Computed properties of PbZn2STe2 (P3m1)

PbZn2STe2 was built from PbCd2STe2 (P3m1; itself made from CdTe by substitution) by replacing Cd by Zn.

Structure relaxed by PBEsol in the program VASP. Also run on that structure: the hybrid HSE06 (VASP). Relaxed separately: the machine-learned potential SevenNet-0 and SCAN+rVV10 (VASP).

Computing times, on virtual CPUs of a shared Intel Xeon server
Method | k-points | One run
PBEsol (VASP) | 6×6×2 | 41 s on 1 CPU
r2SCAN+SOC (VASP) | 6×6×2 | 7.2 min on 4 CPUs
SCAN+rVV10 (VASP) | 6×6×2 | 3.8 min on 4 CPUs
B1WC (VASP) | 3×3×1 | 77 s on 1 CPU
HSE06 (VASP) | 3×3×1 | 86 s on 1 CPU
SevenNet-0 | n/a | under 1 s on 1 CPU
One run is the wall time to compute the 6-atom cell from scratch, at fixed geometry with those k-points, plus any analysis of its bands, orbitals and charges, which differs between methods.

A machine-learned potential finds that this structure, once disturbed, distorts and gains at least 50 meV per atom. Spin-orbit coupling is left out of the properties listed below, though the crystal holds Pb and Te. The formation energy's elemental references include the S8 molecule. SCAN+rVV10 is the meta-GGA SCAN with nonlocal correlation for dispersion forces. SCAN+rVV10 typically makes a semiconductor's gap 0.8 eV too narrow.

The crystal is trigonal (P3m1). Its primitive cell in POSCAR format:
PbZn2STe2
1.0
4.3238 0 0
-2.1619 3.7445 0
0 0 11.2025
S Zn Te Pb
1 2 2 1
Direct
0.6667 0.3333 0.1247
0.6667 0.3333 0.334
0.3333 0.6667 0.6444
0 0 0.722
0.3333 0.6667 0.4082
0 0 0.0167

Band gap (eV): PBEsol gives 0.96, HSE06 gives 1.68, SCAN+rVV10 gives 1.03
Formation energy (eV/atom): PBEsol gives −0.360, SevenNet-0 gives −0.483, SCAN+rVV10 gives −0.418
Volume per atom (Å³): PBEsol gives 30.23, SevenNet-0 gives 31.29, SCAN+rVV10 gives 30.25
Harmonic-mean electron mass (m_e): PBEsol gives 0.529, SCAN+rVV10 gives 0.545
Harmonic-mean hole mass (m_e): PBEsol gives 0.30, SCAN+rVV10 gives 0.31
Highest TO phonon at Γ (cm⁻¹): PBEsol gives 292, SevenNet-0 gives 237

In PBEsol the gap is indirect; the valence edge is mainly Te p.

At 0 K, PBEsol finds it unstable against strain.